Relaxed structures: CaPtSn

In CaPtSn, one Sn atom in 9 was replaced by Zn, Ga or As. All runs used one cell of 27 atoms, in which the atoms and the lattice relaxed.

CaPtSn (P31m), relaxed in r2SCAN:
{"group": "P31m", "cell": {"a": 7.388, "c": 4.204}, "sites": [["Ca", "3c", 0, 0.4087, 0.9998], ["Pt", "1a", 0, 0, 0.0005], ["Pt", "2b", "1/3", "2/3", 0.4995], ["Sn", "3c", 0, 0.745, 0.5003]]}

CaPtSn (P31m), relaxed in PBEsol:
{"group": "P31m", "cell": {"a": 7.331, "c": 4.175}, "sites": [["Ca", "3c", 0, 0.4091, 0.9998], ["Pt", "1a", 0, 0, 0.0005], ["Pt", "2b", "1/3", "2/3", 0.4996], ["Sn", "3c", 0, 0.7446, 0.5003]]}

CaPtSn (P31m), relaxed in HSE06:
{"group": "P31m", "cell": {"a": 7.387, "c": 4.212}, "sites": [["Ca", "3c", 0, 0.4095, 0.9998], ["Pt", "1a", 0, 0, 0.0004], ["Pt", "2b", "1/3", "2/3", 0.4997], ["Sn", "3c", 0, 0.7464, 0.5002]]}

CaPtSn (P31m), relaxed in HSE03:
{"group": "P31m", "cell": {"a": 7.392, "c": 4.219}, "sites": [["Ca", "3c", 0, 0.4093, 0.9998], ["Pt", "1a", 0, 0, 0.0004], ["Pt", "2b", "1/3", "2/3", 0.4997], ["Sn", "3c", 0, 0.7461, 0.5002]]}

Zn substituting for Sn in CaPtSn (P31m), 1 in 9, relaxed in r2SCAN:
27
Lattice="7.3464 -0.0118 4.2051 -3.6808 6.3754 4.2004 -3.663 -6.3681 4.2051" pbc="T T T"
Sn -0.925 -1.572 2.101
Sn 1.824 0.015 2.101
Zn -0.923 1.598 2.098
Ca -2.189 -3.762 4.216
Ca 1.508 -2.613 4.202
Ca -2.968 0.018 4.193
Pt 0.02 -0.035 4.216
Ca 4.352 0.015 4.216
Ca 1.469 2.579 4.193
Ca -2.16 3.742 4.172
Pt -3.669 6.356 4.19
Sn 2.743 -4.751 6.321
Pt -0.003 -4.25 6.313
Pt -3.693 -2.151 6.311
Pt 3.682 -2.122 6.313
Sn -0.942 -1.64 6.327
Sn -5.473 0.011 6.28
Sn 1.892 -0.004 6.327
Sn -0.935 1.62 6.292
Pt -3.683 2.144 6.298
Pt 3.71 2.123 6.311
Pt -0.015 4.262 6.298
Sn 2.727 4.746 6.28
Ca 1.524 -2.639 8.442
Ca -3.029 0.002 8.404
Pt -0.006 0.011 8.403
Ca 1.513 2.624 8.404

Zn substituting for Sn in CaPtSn (P31m), 1 in 9, relaxed in PBEsol:
27
Lattice="7.296 -0.0081 4.1716 -3.6527 6.3267 4.1676 -3.641 -6.3225 4.1716" pbc="T T T"
Sn -0.922 -1.566 2.084
Sn 1.817 0.016 2.084
Zn -0.917 1.589 2.083
Ca -2.142 3.71 4.14
Ca -2.176 -3.734 4.184
Ca 1.497 -2.593 4.169
Ca -2.95 0.016 4.16
Pt 0.017 -0.029 4.181
Ca 4.321 0.018 4.184
Ca 1.461 2.562 4.16
Pt -3.643 6.31 4.157
Sn -5.43 0.008 6.231
Sn -0.931 1.612 6.244
Pt -3.658 2.127 6.249
Pt -0.013 4.231 6.249
Sn 2.708 4.707 6.231
Sn 2.72 -4.711 6.269
Pt -0.004 -4.219 6.261
Pt -3.671 -2.141 6.261
Pt 3.656 -2.106 6.261
Sn -0.939 -1.629 6.277
Sn 1.881 -0.001 6.277
Pt 3.69 2.109 6.261
Ca -3.011 0 8.336
Pt -0.007 0.012 8.338
Ca 1.505 2.608 8.336
Ca 1.514 -2.623 8.374

Zn substituting for Sn in CaPtSn (P31m), 1 in 9, relaxed in HSE06:
27
Lattice="7.3534 -0.0178 4.2131 -3.6889 6.3893 4.2074 -3.6613 -6.3771 4.2131" pbc="T T T"
Sn -0.916 -1.573 2.105
Sn 1.82 0.007 2.105
Zn -0.914 1.584 2.096
Ca -2.179 -3.762 4.222
Ca 1.515 -2.624 4.212
Pt 0.029 -0.05 4.231
Ca -2.974 0.017 4.202
Ca 4.347 0.006 4.222
Ca 1.472 2.584 4.202
Ca -2.166 3.751 4.181
Pt -3.672 6.36 4.189
Sn 2.754 -4.771 6.336
Pt 0.001 -4.256 6.327
Pt -3.689 -2.127 6.321
Pt 3.685 -2.129 6.327
Sn -0.938 -1.636 6.343
Sn -5.486 0.02 6.288
Sn 1.886 -0.006 6.343
Sn -0.93 1.612 6.305
Pt 3.687 2.131 6.321
Pt -3.683 2.151 6.307
Pt -0.021 4.265 6.307
Sn 2.726 4.761 6.288
Ca -3.037 0.006 8.42
Pt -0.008 0.013 8.42
Ca 1.514 2.633 8.42
Ca 1.525 -2.641 8.453

Zn substituting for Sn in CaPtSn (P31m), 1 in 9, relaxed in HSE03:
27
Lattice="7.3599 -0.0149 4.2183 -3.6899 6.3911 4.2131 -3.667 -6.3813 4.2183" pbc="T T T"
Sn -0.919 -1.575 2.108
Sn 1.823 0.008 2.108
Zn -0.918 1.591 2.099
Ca -2.184 -3.766 4.228
Ca 1.515 -2.625 4.218
Ca -2.975 0.017 4.206
Pt 0.028 -0.048 4.235
Ca 4.354 0.008 4.228
Ca 1.473 2.585 4.206
Ca -2.167 3.752 4.185
Pt -3.673 6.363 4.196
Sn 2.754 -4.77 6.344
Pt -0.001 -4.259 6.335
Pt -3.691 -2.129 6.329
Pt 3.689 -2.129 6.335
Sn -5.489 0.017 6.296
Sn -0.932 1.615 6.312
Pt -3.687 2.15 6.315
Pt 3.69 2.132 6.329
Pt -0.018 4.268 6.315
Sn 2.73 4.763 6.296
Sn -0.939 -1.638 6.351
Sn 1.888 -0.006 6.351
Ca -3.038 0.005 8.431
Pt -0.008 0.014 8.431
Ca 1.515 2.633 8.431
Ca 1.525 -2.642 8.466

Ga substituting for Sn in CaPtSn (P31m), 1 in 9, relaxed in r2SCAN:
27
Lattice="7.3409 0.0002 4.211 -3.6702 6.3569 4.2108 -3.6707 -6.3573 4.211" pbc="T T T"
Sn -0.938 -1.576 2.103
Sn 1.834 0.024 2.103
Ga -0.92 1.594 2.11
Ca -2.191 -3.754 4.217
Ca 1.493 -2.586 4.206
Ca -2.991 0.009 4.207
Pt -0.015 0.026 4.195
Ca 4.347 0.021 4.217
Ca 1.487 2.595 4.207
Ca -2.154 3.731 4.198
Sn 2.735 -4.736 6.31
Pt -0.003 -4.237 6.313
Pt -3.706 -2.199 6.321
Pt 3.671 -2.116 6.313
Sn -0.943 -1.625 6.319
Sn -5.472 -0.006 6.313
Sn 1.879 0.004 6.319
Sn -0.936 1.621 6.319
Pt -3.681 2.13 6.321
Pt 3.758 2.11 6.321
Pt -0.004 4.253 6.321
Sn 2.742 4.736 6.313
Pt 3.659 -6.337 8.433
Ca 1.523 -2.637 8.442
Ca -3.017 -0.008 8.421
Pt 0.002 -0.004 8.419
Ca 1.515 2.609 8.421

Ga substituting for Sn in CaPtSn (P31m), 1 in 9, relaxed in PBEsol:
27
Lattice="7.2823 0.0029 4.1876 -3.6384 6.3018 4.1871 -3.6437 -6.3052 4.1876" pbc="T T T"
Sn -0.933 -1.564 2.091
Sn 1.821 0.026 2.091
Ga -0.914 1.582 2.098
Ca -2.174 -3.721 4.192
Ca 1.48 -2.563 4.183
Ca -2.972 0.007 4.185
Pt -0.017 0.03 4.174
Ca 4.31 0.022 4.192
Ca 1.48 2.577 4.185
Ca -2.134 3.696 4.177
Sn 2.711 -4.695 6.271
Pt -0.004 -4.202 6.275
Pt -3.678 -2.188 6.287
Pt 3.641 -2.097 6.275
Sn -0.941 -1.611 6.282
Sn -5.425 -0.011 6.279
Sn 1.866 0.009 6.282
Sn -0.929 1.61 6.288
Pt -3.652 2.111 6.287
Pt 3.734 2.091 6.287
Pt -0.003 4.218 6.287
Sn 2.722 4.692 6.279
Pt 3.627 -6.281 8.385
Ca 1.512 -2.618 8.392
Ca -2.996 -0.011 8.374
Pt 0.003 -0.006 8.372
Ca 1.507 2.589 8.374

Ga substituting for Sn in CaPtSn (P31m), 1 in 9, relaxed in HSE06:
27
Lattice="7.3417 -0.0049 4.2208 -3.6749 6.3651 4.2203 -3.6666 -6.3606 4.2208" pbc="T T T"
Sn -0.933 -1.568 2.109
Sn 1.825 0.024 2.109
Ga -0.912 1.58 2.114
Ca -2.183 -3.752 4.223
Ca 1.498 -2.595 4.215
Ca -2.998 0.009 4.22
Pt -0.011 0.019 4.212
Ca 4.341 0.014 4.223
Ca 1.491 2.601 4.22
Ca -2.158 3.737 4.213
Sn 2.743 -4.751 6.322
Pt 0.004 -4.24 6.328
Pt -3.704 -2.185 6.336
Pt 3.67 -2.123 6.328
Sn -0.939 -1.622 6.334
Sn -5.483 -0.001 6.326
Sn 1.874 0.002 6.334
Sn -0.932 1.613 6.334
Pt -3.681 2.134 6.334
Pt 3.744 2.115 6.336
Pt -0.008 4.255 6.334
Sn 2.742 4.748 6.326
Pt 3.666 -6.349 8.448
Ca -3.023 -0.005 8.44
Pt 0.003 -0.005 8.437
Ca 1.516 2.615 8.44
Ca 1.525 -2.641 8.457

Ga substituting for Sn in CaPtSn (P31m), 1 in 9, relaxed in HSE03:
27
Lattice="7.3479 -0.0023 4.2272 -3.6757 6.3666 4.2268 -3.6719 -6.3646 4.2272" pbc="T T T"
Sn -0.935 -1.571 2.112
Sn 1.828 0.024 2.112
Ga -0.916 1.586 2.118
Ca -2.187 -3.756 4.23
Ca 1.498 -2.594 4.221
Ca -2.998 0.009 4.226
Pt -0.011 0.019 4.217
Ca 4.346 0.016 4.23
Ca 1.492 2.601 4.226
Ca -2.159 3.739 4.217
Sn 2.743 -4.751 6.333
Pt 0.001 -4.243 6.337
Pt -3.706 -2.189 6.345
Pt 3.674 -2.122 6.337
Sn -0.94 -1.623 6.344
Sn -5.485 -0.003 6.336
Sn 1.876 0.003 6.344
Sn -0.933 1.616 6.344
Pt -3.684 2.134 6.344
Pt 3.748 2.115 6.345
Pt -0.006 4.257 6.344
Sn 2.745 4.749 6.336
Pt 3.667 -6.352 8.462
Ca 1.525 -2.641 8.472
Ca -3.023 -0.006 8.453
Pt 0.002 -0.004 8.45
Ca 1.517 2.615 8.453

As substituting for Sn in CaPtSn (P31m), 1 in 9, relaxed in r2SCAN:
27
Lattice="7.373 -0.0169 4.1572 -3.7007 6.4097 4.1563 -3.6718 -6.3937 4.1572" pbc="T T T"
Pt 0.004 -0.006 0.022
Sn -0.924 -1.653 2.089
Sn 1.894 -0.026 2.089
As -1.001 1.733 2.073
Ca -2.977 0.037 4.128
Pt -0.003 0.005 4.133
Ca 1.457 2.597 4.128
Ca -2.172 3.761 4.149
Ca -2.225 -3.804 4.186
Ca 1.507 -2.61 4.166
Ca 4.407 0.025 4.186
Sn 2.759 -4.779 6.223
Pt -0.001 -4.26 6.231
Pt -3.706 -2.155 6.233
Pt 3.69 -2.129 6.231
Sn -0.963 -1.63 6.224
Sn -5.475 0.009 6.236
Sn 1.893 0.019 6.224
Pt -3.686 2.146 6.245
Pt 3.719 2.132 6.233
Pt -0.016 4.265 6.245
Sn 2.73 4.746 6.236
Sn -0.938 1.624 6.25
Ca 1.526 -2.643 8.313
Ca -3.017 0 8.314
Pt 0.016 -0.028 8.315
Ca 1.509 2.613 8.314

As substituting for Sn in CaPtSn (P31m), 1 in 9, relaxed in PBEsol:
27
Lattice="7.3217 -0.0052 4.1265 -3.6651 6.3481 4.126 -3.6563 -6.3434 4.1265" pbc="T T T"
Pt -0.01 0.017 0.031
Sn -0.929 -1.634 2.07
Sn 1.88 -0.012 2.07
As -0.969 1.678 2.061
Ca -2.206 -3.766 4.147
Ca 1.488 -2.578 4.129
Ca -2.976 0.024 4.106
Pt -0.021 0.036 4.091
Ca 4.364 0.027 4.147
Ca 1.467 2.589 4.106
Ca -2.149 3.721 4.121
Sn 2.728 -4.726 6.172
Pt -0.007 -4.224 6.18
Pt -3.685 -2.166 6.19
Pt 3.661 -2.106 6.18
Sn -0.956 -1.615 6.172
Sn -5.439 -0.006 6.199
Sn 1.876 0.02 6.172
Sn -0.934 1.618 6.208
Pt -3.663 2.119 6.202
Pt 3.718 2.109 6.19
Pt -0.004 4.232 6.202
Sn 2.725 4.708 6.199
Ca 1.515 -2.625 8.257
Ca -2.996 -0.009 8.252
Pt 0.016 -0.028 8.254
Ca 1.506 2.59 8.252

As substituting for Sn in CaPtSn (P31m), 1 in 9, relaxed in HSE06:
27
Lattice="7.3771 -0.0135 4.1574 -3.6998 6.4082 4.1566 -3.6769 -6.3955 4.1574" pbc="T T T"
Pt -0.008 0.015 0.032
Sn -0.924 -1.645 2.087
Sn 1.886 -0.022 2.087
As -0.973 1.685 2.075
Ca -2.995 0.031 4.132
Pt -0.017 0.029 4.122
Ca 1.471 2.609 4.132
Ca -2.167 3.754 4.148
Ca -2.221 -3.796 4.183
Ca 1.506 -2.608 4.162
Ca 4.398 0.026 4.183
Sn 2.761 -4.782 6.219
Pt -0.004 -4.259 6.228
Pt -3.709 -2.17 6.236
Pt 3.69 -2.126 6.228
Sn -0.957 -1.617 6.218
Sn -5.492 0.004 6.244
Sn 1.879 0.02 6.218
Pt -3.688 2.144 6.246
Pt 3.734 2.128 6.236
Pt -0.013 4.266 6.246
Sn 2.743 4.758 6.244
Sn -0.933 1.617 6.253
Ca 1.531 -2.652 8.319
Ca -3.023 -0.003 8.314
Pt 0.017 -0.029 8.316
Ca 1.514 2.616 8.314

As substituting for Sn in CaPtSn (P31m), 1 in 9, relaxed in HSE03:
27
Lattice="7.3815 -0.0117 4.1663 -3.7005 6.4095 4.1656 -3.6806 -6.3984 4.1663" pbc="T T T"
Pt -0.007 0.011 0.03
Sn -0.925 -1.645 2.092
Sn 1.888 -0.022 2.092
As -0.976 1.69 2.079
Ca -2.995 0.03 4.14
Pt -0.015 0.027 4.133
Ca 1.471 2.608 4.14
Ca -2.224 -3.799 4.192
Ca 1.506 -2.608 4.172
Ca 4.402 0.026 4.192
Ca -2.168 3.756 4.156
Sn 2.761 -4.782 6.234
Pt -0.005 -4.261 6.243
Pt -3.712 -2.17 6.249
Pt 3.693 -2.126 6.243
Sn -0.958 -1.62 6.233
Sn 1.882 0.02 6.233
Pt 3.735 2.13 6.249
Sn -5.493 0.003 6.256
Sn -0.935 1.619 6.266
Pt -3.691 2.143 6.259
Pt -0.011 4.268 6.259
Sn 2.744 4.759 6.256
Ca 1.53 -2.651 8.337
Ca -3.023 -0.004 8.332
Pt 0.016 -0.027 8.334
Ca 1.515 2.616 8.332
